Relaxed structures: Cd3Zn4Se7

One point defect at a time was put into Cd3Zn4Se7: Zn vacancy (site 2 of 2); Cd vacancy. The perfect cell has 42 atoms. Its lattice was held, and the atoms relaxed.

A neutral Zn vacancy (site 2 of 2) in Cd3Zn4Se7 (R3), 42-atom cell, relaxed in r2SCAN:
{"group": "P3", "cell": {"a": 10.957, "c": 10.163}, "sites": [["Cd", "3d", 0.1463, 0.728, 0.7122], ["Cd", "3d", 0.232, 0.1812, 0.0451], ["Cd", "3d", 0.4761, 0.3857, 0.3815], ["Se", "1a", 0, 0, 0.9273], ["Se", "1b", "1/3", "2/3", 0.6123], ["Se", "1c", "2/3", "1/3", 0.2773], ["Se", "3d", 0.0261, 0.2203, 0.6314], ["Se", "3d", 0.1049, 0.4682, 0.2951], ["Se", "3d", 0.1503, 0.712, 0.9739], ["Se", "3d", 0.2252, 0.1808, 0.3072], ["Se", "3d", 0.4374, 0.1355, 0.9608], ["Se", "3d", 0.4825, 0.3764, 0.6418], ["Zn", "1b", "1/3", "2/3", 0.3706], ["Zn", "1c", "2/3", "1/3", 0.0354], ["Zn", "3d", 0.0457, 0.2351, 0.3925], ["Zn", "3d", 0.0978, 0.4771, 0.0509], ["Zn", "3d", 0.4273, 0.1379, 0.7158]]}

A neutral Zn vacancy (site 2 of 2) in Cd3Zn4Se7 (R3), 42-atom cell, relaxed in PBEsol:
{"group": "P3", "cell": {"a": 10.882, "c": 10.091}, "sites": [["Cd", "3d", 0.1467, 0.7289, 0.7118], ["Cd", "3d", 0.2302, 0.1802, 0.0444], ["Cd", "3d", 0.4755, 0.3849, 0.3815], ["Se", "1a", 0, 0, 0.9222], ["Se", "1b", "1/3", "2/3", 0.6133], ["Se", "1c", "2/3", "1/3", 0.2778], ["Se", "3d", 0.0257, 0.2156, 0.6333], ["Se", "3d", 0.1045, 0.4682, 0.2958], ["Se", "3d", 0.15, 0.7122, 0.9736], ["Se", "3d", 0.2248, 0.1805, 0.3065], ["Se", "3d", 0.4367, 0.1359, 0.9608], ["Se", "3d", 0.4823, 0.3768, 0.6417], ["Zn", "1b", "1/3", "2/3", 0.3711], ["Zn", "1c", "2/3", "1/3", 0.0355], ["Zn", "3d", 0.0459, 0.2353, 0.3936], ["Zn", "3d", 0.0973, 0.4767, 0.0511], ["Zn", "3d", 0.4259, 0.1371, 0.7153]]}

A neutral Cd vacancy in Cd3Zn4Se7 (R3), 42-atom cell, relaxed in r2SCAN:
41
Lattice="0 0 -10.163 -5.4786 -9.4892 0 -5.4786 9.4892 0" pbc="T T T"
Se -3.986 1.445 -9.87
Se -4.733 5.329 -9.894
Se -6.39 -5.335 -9.773
Se -3.133 -2.871 -9.772
Se -6.883 -1.272 -9.765
Se -7.695 2.755 -9.711
Se -5.47 -9.463 -9.58
Zn -6.163 -5.38 -7.286
Zn -3.177 -2.793 -7.278
Zn -7.084 -1.321 -7.273
Cd -3.95 1.434 -7.198
Cd -4.774 5.331 -7.219
Zn -10.882 0.016 -7.111
Se -3.85 -5.029 -6.619
Se -7.726 -3.61 -6.533
Se -4.743 -1.026 -6.508
Se -8.575 0.418 -6.421
Se -1.434 1.884 -6.385
Se -6.382 7.31 -6.392
Se -5.739 3.099 -6.261
Cd -3.839 -4.972 -4.004
Zn -8.63 0.456 -3.986
Cd -7.836 -3.662 -3.886
Cd -4.755 -0.857 -3.859
Zn -1.529 1.801 -3.915
Zn -6.259 7.251 -3.921
Zn -5.487 3.163 -3.848
Se -4.713 -7.322 -3.11
Se -9.46 -1.714 -3.132
Se -2.242 -0.425 -3.123
Se -6.412 1.018 -2.969
Se -3.157 3.451 -3.01
Se -6.901 5.031 -2.993
Se -5.455 -3.192 -2.838
Cd -9.335 -1.774 -0.474
Cd -2.356 -0.492 -0.472
Zn -6.3 1.003 -0.471
Zn -3.167 3.606 -0.525
Zn -7.042 4.879 -0.504
Cd -4.626 -7.155 -0.444
Zn -5.469 -3.168 -0.37

A neutral Cd vacancy in Cd3Zn4Se7 (R3), 42-atom cell, relaxed in PBEsol:
41
Lattice="0 0 -10.0911 -5.4411 -9.4242 0 -5.4411 9.4242 0" pbc="T T T"
Se -3.961 1.434 -9.794
Se -4.702 5.295 -9.82
Se -6.341 -5.304 -9.704
Se -3.109 -2.848 -9.701
Se -6.84 -1.264 -9.696
Se -7.643 2.737 -9.592
Se -5.432 -9.393 -9.516
Zn -6.109 -5.343 -7.229
Zn -3.153 -2.78 -7.218
Zn -7.045 -1.307 -7.216
Cd -4.736 5.28 -7.163
Zn -10.802 0.015 -7.058
Cd -3.931 1.431 -7.141
Se -3.791 -5.027 -6.585
Se -7.674 -3.587 -6.486
Se -4.711 -1.017 -6.462
Se -8.505 0.457 -6.39
Se -1.429 1.869 -6.343
Se -6.33 7.254 -6.349
Se -5.744 3.068 -6.242
Cd -3.816 -4.936 -3.986
Zn -8.568 0.453 -3.965
Cd -7.781 -3.634 -3.858
Zn -1.517 1.793 -3.886
Zn -6.218 7.195 -3.892
Cd -4.724 -0.846 -3.833
Zn -5.451 3.141 -3.839
Se -4.675 -7.267 -3.084
Se -9.394 -1.702 -3.108
Se -2.23 -0.422 -3.098
Se -3.139 3.432 -2.995
Se -6.86 4.989 -2.972
Se -6.368 1.014 -2.948
Se -5.415 -3.17 -2.827
Cd -9.274 -1.762 -0.471
Cd -2.341 -0.485 -0.468
Zn -6.267 1 -0.464
Zn -3.144 3.582 -0.523
Zn -6.999 4.837 -0.497
Cd -4.58 -7.104 -0.439
Zn -5.43 -3.147 -0.37
